Crystal record: PbHgSSe (P-6m2)

This crystal was derived from PbCdSSe (P-6m2; itself made from InSe by substitution) by replacing Cd by Hg.

How was it computed?
We optimised the atoms and lattice with plane-wave PBE+D3(BJ) in VASP, keeping the symmetry.

Computing times, on virtual CPUs of a shared server
Method | k-points | One run
PBE+D3(BJ) (VASP) | 9×9×3 | 3.1 min on 1 CPU
r2SCAN+D3(BJ) (VASP) | 9×9×3 | 8.5 min on 1 CPU
One run is the wall time to compute the 8-atom cell from scratch, at fixed geometry with those k-points, plus any analysis of its bands, orbitals and charges, which differs between methods.

A machine-learned potential finds that this structure, once disturbed, distorts and gains at least 216 meV per atom. The density of states is a broadened average over interpolated bands, and can be 20% or more from the value at the Fermi level itself. The formation energy's elemental references include the S8 molecule.

Where are the atoms?
The crystal is hexagonal (P-6m2). Its primitive cell in extended XYZ format, in Å:
8
Lattice="4.7695 0 0 -2.3848 4.1305 0 0 0 12.8873" pbc="T T T"
S 0 0 4.615
S 0 0 8.273
Se 0 2.754 11.162
Se 0 2.754 1.725
Hg 0 0 1.888
Hg 0 0 10.999
Pb 0 2.754 8.23
Pb 0 2.754 4.657

What does the calculation predict?
Method | Formation energy (eV/atom) | Volume per atom (Å³) | Density of states at E_F (states/eV per atom)
PBE+D3(BJ) | −0.154 | 31.74 | 0.19

It has no band gap in PBE+D3(BJ), and the states at the Fermi level are mainly S p and Se p.